Relaxed structures: In3AlGa2P3As3

The Al and Ga atoms of In3AlGa2P3As3 were arranged in different patterns on the sites that they share. All patterns used one cell of 24 atoms with 6 of these sites, and the atoms and the lattice relaxed.

In3AlGa2P3As3 (P31m), P31m order with 67% unlike pairs, relaxed in PBE:
{"group": "P31m", "cell": {"a": 7.126, "c": 6.823}, "sites": [["Al", "1a", 0, 0, 0.0081], ["As", "1a", 0, 0, 0.6458], ["As", "2b", "1/3", "2/3", 0.6424], ["Ga", "2b", "1/3", "2/3", 0.0066], ["In", "3c", 0, 0.6675, 0.49], ["P", "3c", 0, 0.6678, 0.1114]]}

In3AlGa2P3As3 (P31m), P31m order with 33% unlike pairs, relaxed in PBE:
{"group": "P31m", "cell": {"a": 7.127, "c": 13.655}, "sites": [["Al", "2b", "1/3", "2/3", 0.0043], ["As", "1a", 0, 0, 0.3215], ["As", "1a", 0, 0, 0.8209], ["As", "2b", "1/3", "2/3", 0.3213], ["As", "2b", "1/3", "2/3", 0.823], ["Ga", "1a", 0, 0, 0.0029], ["Ga", "1a", 0, 0, 0.5038], ["Ga", "2b", "1/3", "2/3", 0.5035], ["In", "3c", 0, 0.6655, 0.7452], ["In", "3c", 0, 0.6668, 0.2445], ["P", "3c", 0, 0.6656, 0.0552], ["P", "3c", 0, 0.6665, 0.5561]]}
